CoPdNi (P-3m1)

The starting structure is that of Ni (Fm-3m), with 1/3 of the Ni replaced by Pd and 1/3 of the Ni replaced by Co in one ordered arrangement.

The geometry is from PBEsol (VASP, 450 eV cutoff) under symmetry constraints. Values from the machine-learned potential PET-OMat-S follow a separate relaxation.

Computing times, on virtual CPUs of a shared server
Method | k-points | One run
PBEsol (VASP) | 17×17×3 | 2.2 min on 4 CPUs
PET-OMat-S | n/a | under 1 s on 1 CPU
One run is the wall time to compute the 6-atom cell from scratch, at fixed geometry with those k-points, plus any analysis of its bands, orbitals and charges, which differs between methods.

The density of states is a broadened average over interpolated bands, and can be 20% or more from the value at the Fermi level itself. Bulk CoPdNi was computed with parallel spins. At its relaxed geometry under PBEsol, the lower of two antiparallel starts ends about 20 meV per magnetic atom higher, and no other order was tried.

The crystal is trigonal (P-3m1). Its primitive cell in extended XYZ format, in Å:
6
Lattice="2.5861 0 0 -1.293 2.2396 0 0 0 12.4209" pbc="T T T"
Co 0 1.493 1.941
Co 1.293 0.747 10.48
Ni 0 0 0
Ni 0 0 6.21
Pd 1.293 0.747 4.071
Pd 0 1.493 8.35

Property | Method and value
Formation energy (eV/atom) | PBEsol gives 0.099, PET-OMat-S gives 0.088
Bulk modulus (GPa) | PET-OMat-S gives 181
Density of states within 0.4 eV of E_F (states/eV per atom) | PBEsol gives 1.29

At 0 K, PET-OMat-S finds no imaginary vibration at the zone centre. In PBEsol it is unstable against its elements.